Computed properties of Ta2Zr3C5 (P-6m2)

Ta2Zr3C5 was modelled from Ta2Nb3N5 (P-6m2; itself made from NbN by substitution) by replacing N by C, then replacing Nb by Zr.

We optimised the atoms and lattice with plane-wave PBEsol in Quantum ESPRESSO, keeping the symmetry. For comparison we relaxed it with the machine-learned potential SevenNet-l3i5.

Computing times, on virtual CPUs of a shared server
Method | k-points | One run
PBEsol (Quantum ESPRESSO) | 12×12×2 | 2.2 min on 4 CPUs
revTPSS (VASP) | 12×12×2 | not given
SevenNet-l3i5 | n/a | 1.1 s on 1 CPU
One run is the wall time to compute the 10-atom cell from scratch, at fixed geometry with those k-points, plus any analysis of its bands, orbitals and charges, which differs between methods.

A machine-learned potential finds that this structure, once disturbed, distorts and gains at least 649 meV per atom. The density of states is a broadened average over interpolated bands, and can be 20% or more from the value at the Fermi level itself. The formation energy's elemental references include diamond-cubic C.

Method | Formation energy (eV/atom) | Volume per atom (Å³) | Bulk modulus (GPa) | Density of states at E_F (states/eV per atom)
PBEsol | −0.204 | 12.38 | n/a | 0.55
SevenNet-l3i5 | −0.181 | 12.93 | 243 | n/a

It has no band gap in PBEsol, and the states at the Fermi level are mainly Zr d, Ta d and C p.

At 0 K, SevenNet-l3i5 finds it unstable, with imaginary vibration in a supercell of 40 atoms (down to 36i cm⁻¹).

data_Ta2Zr3C5
_symmetry_space_group_name_H-M 'P-6m2'
_symmetry_Int_Tables_number 187
_cell_length_a 3.144
_cell_length_b 3.144
_cell_length_c 14.461
_cell_angle_alpha 90
_cell_angle_beta 90
_cell_angle_gamma 120
loop_
_atom_site_label
_atom_site_fract_x
_atom_site_fract_y
_atom_site_fract_z
C1 0.3333 0.6667 0.1052
C2 0.3333 0.6667 0.2919
C3 0.3333 0.6667 0.5
Zr1 0.6667 0.3333 0
Zr2 0.6667 0.3333 0.3993
Ta1 0.6667 0.3333 0.1997